Magnetic moments of NaFeSnO4 (Pmc21)

The starting structure is Materials Project mp-1221058.

Method
VASP relaxed the atoms and the lattice in PBE+U, with PBE PAW potentials (O, Na_pv, Fe_pv, Sn_d), a 520 eV cutoff, Gaussian smearing of 0.05 eV, U = 5.3 eV on Fe d and 7×2×3 k-points along the computed cell's own vectors. r2SCAN was run once at that geometry, with no U, from the same starting spins. The spins are collinear and spin–orbit coupling is left out, so no moment has an orbital part. An atom's moment is the part within a sphere round it, so the atoms' moments needn't add up to the cell's. In a test, such moments on V to Ni lay typically 0.2 to 0.4 μB from measured ordered moments. In a test, a search of spin orders like the one below ended with antiparallel spins for three in four known antiferromagnets, and with parallel ones for seven in eight ferromagnets.

Computing times, on virtual CPUs of a shared Intel Xeon server
Method | k-points | Work | Runs | Total CPU time
PBE+U (VASP) | 7×2×3 | 1 cell of 28 atoms, relaxed | 5 | 2.8 h
r2SCAN (VASP) | 7×2×3 | 1 cell of 28 atoms, fixed geometry | 1 | 76 min
A total includes any relaxation, mostly from another method's geometry, and further runs for band edges, spin states, other properties or references, whose cells and meshes can differ.

The PBE+U formation energy is against the pure elements, each relaxed by the same method but with no U on Fe. It includes the fitted corrections of Wang et al. (2021) that the Materials Project uses: −0.687 eV for each O and −2.256 eV for each Fe. In a test on known compounds, such values lay typically 0.05 eV per atom from measured enthalpies, and over 0.18 in one case of ten. It doesn't show whether the crystal is stable against other compounds.

Structure
The crystal is orthorhombic (Pmc21). Its 28-atom cell in fractional coordinates:
a, b, c = 3.115, 11.128, 9.462 Å; α, β, γ = 90°, 90°, 90°
O 0 0.6792 0.4185
O 0 0.3208 0.9185
O 0.5 0.8259 0.5742
O 0.5 0.1741 0.0742
O 0 0.4038 0.2052
O 0 0.5962 0.7052
O 0.5 0.0941 0.7976
O 0.5 0.9059 0.2976
O 0 0.0338 0.5245
O 0 0.9662 0.0245
O 0.5 0.4652 0.4757
O 0.5 0.5348 0.9757
O 0 0.7278 0.1191
O 0 0.2722 0.6191
O 0.5 0.7642 0.8864
O 0.5 0.2358 0.3864
Na 0 0.8962 0.7564
Na 0 0.1038 0.2564
Na 0.5 0.5958 0.2412
Na 0.5 0.4042 0.7412
Fe 0 0.3559 0.4193
Fe 0 0.6441 0.9193
Fe 0 0.8656 0.4351
Fe 0 0.1344 0.9351
Sn 0.5 0.1476 0.5852
Sn 0.5 0.8524 0.0852
Sn 0.5 0.6387 0.5617
Sn 0.5 0.3613 0.0617

Spin moments in μB, in the same order of atoms:
PBE+U: −0.08 0.08 −0.18 0.18 0.06 −0.06 0.16 −0.16 −0.05 0.05 0.16 −0.16 −0.08 0.08 −0.18 0.18 0.00 0.00 0.00 0.00 4.30 −4.30 −4.30 4.30 0.00 0.00 0.00 0.00
r2SCAN: −0.10 0.10 −0.22 0.22 0.08 −0.08 0.21 −0.21 −0.07 0.07 0.21 −0.21 −0.10 0.10 −0.22 0.22 0.00 0.00 0.00 0.00 4.15 −4.15 −4.15 4.15 0.00 0.00 0.00 0.00

Results
Net spin moment of the 28-atom cell: PBE+U gives 0.00 μB, r2SCAN gives 0.00 μB
Formation energy: PBE+U gives −1.947 eV/atom
Volume: PBE+U gives 11.71 Å³ per atom

In PBE+U the state given has antiparallel spins that cancel, and a gap at the computed k-points. Its spins started with sizes of 5 μB on Fe. The crystal was first relaxed from a start with parallel spins, and two other patterns of signs were then tried at that geometry. The lower lay 7 meV per atom of Fe below the first state, so it was relaxed in its turn and is the one given. The first had parallel spins, with a net moment of 20.00 μB for this cell. So small a difference leaves the true order open. The relaxation kept the symmetry of the atoms and their starting spins. Any distortions of under 0.02 Å were then averaged out.